Orthorhombic Ti2MoWAg6Al6 from first principles

Ti2MoWAg6Al6 was derived from TiMoAg3Al3 (Pmmm; itself made from TiMoAl6 by substitution) by replacing 50% of the Mo by W in an ordered pattern.

We optimised the atoms and lattice with plane-wave PBEsol in our DFT code, keeping the symmetry. We then ran the hybrid HSE06 (our DFT code) on the result. For comparison we relaxed it with the machine-learned potential PET-OMAD-S.

Computing times, on virtual CPUs of a shared AMD EPYC server
Method | k-points | One run
PBEsol (our DFT code) | 5×5×5 | 42 s on 1 CPU
r2SCAN (VASP) | 5×5×5 | not given
rMS-RPBEl (VASP) | 5×5×5 | not given
HSE06 (our DFT code) | 5×5×5 | 60 s on 8 CPUs
PET-OMAD-S | n/a | under 1 s on 1 CPU
One run is the wall time to compute the 16-atom cell from scratch, at fixed geometry with those k-points, plus any analysis of its bands, orbitals and charges, which differs between methods.

HSE06 tends to make a metal's bands too wide and its moments too large, so a GGA is often nearer to measurement. The density of states is a broadened average over interpolated bands, and can be 20% or more from the value at the Fermi level itself.

The crystal is orthorhombic (Fmmm). Its primitive cell in extended XYZ format, in Å:
16
Lattice="-3.9879 4.1053 0 -3.9879 -4.1053 0 3.9879 0 7.7709" pbc="T T T"
Al 0 0 3.89
Al -3.988 0 3.881
Al 1.995 0 5.948
Al -1.995 0 5.948
Al -5.983 0 1.823
Al -1.993 0 1.823
Ti -1.994 -2.053 3.885
Ti -1.994 2.053 3.885
W 0 0 0
Mo -3.988 0 0
Ag -1.994 -2.053 0
Ag -1.994 2.053 0
Ag -3.988 -2.055 1.966
Ag -3.988 2.055 1.966
Ag 0 2.055 5.805
Ag 0 -2.055 5.805

Property | PBEsol | HSE06 | PET-OMAD-S
Formation energy (eV/atom) | 0.113 | n/a | 0.118
Volume per atom (Å³) | 15.90 | n/a | 15.94
Bulk modulus (GPa) | 130 | n/a | 128
Density of states within 0.4 eV of E_F (states/eV per atom) | 0.70 | 0.52 | n/a
Shear modulus (GPa) | 34 | n/a | 36
Debye temperature from elasticity (K) | 282 | n/a | 286

It has no band gap in PBEsol. It has none in HSE06 either. The force field EAM disagrees on the volume per atom, giving 17.19 Å³.

At 0 K, PBEsol finds no imaginary vibration at the zone centre. In PBEsol it is unstable against its elements.